Relaxed structures: FeTa2S6

Sheets with different numbers of layers were taken from layered FeTa2S6, stacked as in the bulk. Each sheet stands free in vacuum, and its atoms and in-plane lattice relaxed.

FeTa2S6 (C2/m), spin-polarized, relaxed in rVV10:
{"group": "C2/m", "cell": {"a": 12.066, "b": 3.305, "c": 10.012, "beta": 117.84}, "sites": [["Fe", "2a", 0, 0, 0], ["S", "4i", 0.0047, 0, 0.2291], ["S", "4i", 0.1599, 0.5, 0.5402], ["S", "4i", 0.2114, 0, 0.1207], ["Ta", "4i", 0.1792, 0.5, 0.2887]]}

A sheet of FeTa2S6 (C2/m), 1 layer, spin-polarized, relaxed in r2SCAN+rVV10:
9
Lattice="8.947 -0.0211 0 -0.5962 3.2326 0 0 0 16.6019" pbc="T T F"
S 1.314 0.242 6.497
S 4.159 0.767 7.025
S 6.55 2.879 6.998
Ta 2.243 2.085 7.891
Fe 0 0 8.301
Ta 6.107 1.126 8.711
S 1.801 0.332 9.604
S 4.191 2.444 9.577
S 7.036 2.969 10.105

A sheet of FeTa2S6 (C2/m), 1 layer, spin-polarized, relaxed in rVV10:
9
Lattice="9.0767 -0.0052 0 -0.5991 3.2482 0 0 0 16.6019" pbc="T T F"
S 1.317 0.243 6.481
S 4.236 0.781 6.991
S 6.661 2.908 6.997
Ta 2.289 2.101 7.872
Fe 0 0 8.301
Ta 6.189 1.141 8.729
S 1.817 0.335 9.604
S 4.242 2.462 9.611
S 7.161 3 10.121

A sheet of FeTa2S6 (C2/m), 2 layers, spin-polarized, relaxed in r2SCAN+rVV10:
18
Lattice="8.9553 -0.0197 0 -0.5963 3.2328 0 0 0 22.5657" pbc="T T F"
S 1.316 0.243 6.484
S 4.159 0.767 7.008
S 6.56 2.881 6.975
Ta 2.245 2.085 7.878
Fe 0 0 8.286
Ta 6.109 1.127 8.685
S 1.803 0.332 9.591
S 4.196 2.445 9.562
S 7.032 2.968 10.077
S 0.144 1.698 12.488
S 5.97 1.101 12.975
S 2.981 2.221 13.003
Ta 1.664 0.307 13.881
Fe 7.773 1.434 14.279
Ta 4.932 2.581 14.688
S 3.613 0.666 15.558
S 0.617 1.785 15.59
S 6.457 1.191 16.081

A sheet of FeTa2S6 (C2/m), 2 layers, spin-polarized, relaxed in rVV10:
18
Lattice="9.0882 -0.0036 0 -0.5993 3.249 0 0 0 22.5657" pbc="T T F"
S 1.308 0.241 6.475
S 4.227 0.78 6.979
S 6.664 2.909 6.98
Ta 2.282 2.101 7.864
Fe 8.478 3.244 8.294
Ta 6.181 1.14 8.708
S 1.811 0.334 9.595
S 4.237 2.461 9.602
S 7.147 2.998 10.098
S 0.144 1.706 12.468
S 6.08 1.121 12.97
S 3.054 2.243 12.964
Ta 1.709 0.315 13.858
Fe 7.901 1.457 14.272
Ta 5.009 2.604 14.702
S 3.663 0.676 15.587
S 0.628 1.796 15.586
S 6.583 1.214 16.091
